Relaxed structures: HfZr2TiSi4

In HfZr2TiSi4, every Ti atom was replaced by Nb or Ta. Each began in the structure of HfZr2TiSi4, and the atoms and the lattice relaxed within its symmetry.

HfZr2TiSi4 (Pmm2), unstable to distortion according to a learned potential, relaxed in PBEsol (VASP):
{"group": "Pmm2", "cell": {"a": 3.775, "b": 7.544, "c": 4.711}, "sites": [["Hf", "1d", 0.5, 0.5, 0.5923], ["Si", "2g", 0, 0.2386, 0.5194], ["Si", "2h", 0.5, 0.2495, 0.0937], ["Ti", "1c", 0.5, 0, 0.503], ["Zr", "1a", 0, 0, 0.9953], ["Zr", "1b", 0, 0.5, 0.0891]]}

HfZr2TiSi4 (Pmm2), unstable to distortion according to a learned potential, relaxed in LAK (VASP):
{"group": "Pmm2", "cell": {"a": 3.808, "b": 7.58, "c": 4.888}, "sites": [["Hf", "1d", 0.5, 0.5, 0.5869], ["Si", "2g", 0, 0.2382, 0.5117], ["Si", "2h", 0.5, 0.2505, 0.1053], ["Ti", "1c", 0.5, 0, 0.5039], ["Zr", "1a", 0, 0, 0.9961], ["Zr", "1b", 0, 0.5, 0.085]]}

HfZr2NbSi4 (Pmm2), unstable to distortion according to a learned potential, relaxed in LAK (VASP):
{"group": "Pmm2", "cell": {"a": 3.822, "b": 7.588, "c": 4.956}, "sites": [["Hf", "1d", 0.5, 0.5, 0.5802], ["Nb", "1c", 0.5, 0, 0.5101], ["Si", "2g", 0, 0.2444, 0.5174], ["Si", "2h", 0.5, 0.2509, 0.0987], ["Zr", "1a", 0, 0, 0.0056], ["Zr", "1b", 0, 0.5, 0.0779]]}

HfZr2TaSi4 (Pmm2), unstable to distortion according to a learned potential, relaxed in LAK (VASP):
{"group": "Pmm2", "cell": {"a": 3.81, "b": 7.575, "c": 4.956}, "sites": [["Hf", "1d", 0.5, 0.5, 0.5816], ["Si", "2g", 0, 0.2429, 0.5172], ["Si", "2h", 0.5, 0.251, 0.1042], ["Ta", "1c", 0.5, 0, 0.5031], ["Zr", "1a", 0, 0, 0.9983], ["Zr", "1b", 0, 0.5, 0.0799]]}
